Crystal record: AgAsCl4 (P-1)

AgAsCl4 was modelled from CuSbCl4 (P-1; itself made from PdBr2 by substitution) by replacing Cu by Ag, then replacing Sb by As.

VASP relaxed the cell in PBE+D3(BJ), with PBE PAW potentials (Cl, As, Ag), a 450 eV cutoff, Gaussian smearing of 0.1 eV.

Computing times, on virtual CPUs of a shared server
Method | k-points | One run
PBE+D3(BJ) (VASP) | 11×5×6 | 2.9 min on 4 CPUs
One run is the wall time to compute the 6-atom cell from scratch, at fixed geometry with those k-points, plus any analysis of its bands, orbitals and charges, which differs between methods.

A machine-learned potential finds that this structure, once disturbed, distorts and gains at least 174 meV per atom. The density of states is a broadened average over interpolated bands, and can be 20% or more from the value at the Fermi level itself.

The crystal is triclinic, P-1 (No. 2), with a = 3.368 Å, b = 6.583 Å, c = 7.091 Å, α = 99.5°, β = 103.1°, γ = 103.6°. Its sites are Cl 2i (0.430, 0.725, 0.193), 2i (0.763, 0.272, 0.314); Ag 1f (1/2, 0, 1/2); As 1d (1/2, 0, 0).

Property | PBE+D3(BJ)
Formation energy (eV/atom) | −0.440
Volume per atom (Å³) | 24.13
Density of states at E_F (states/eV per atom) | 0.71

It has no band gap in PBE+D3(BJ), and the states at the Fermi level are mainly Cl p and Ag d. Local-orbital vdW-DF-C09 in the program SIESTA disagrees on the formation energy, giving −0.631 eV/atom.

At 0 K, local-orbital vdW-DF-C09 in the program SIESTA finds it unstable, with imaginary vibration at the zone centre (down to 47i cm⁻¹).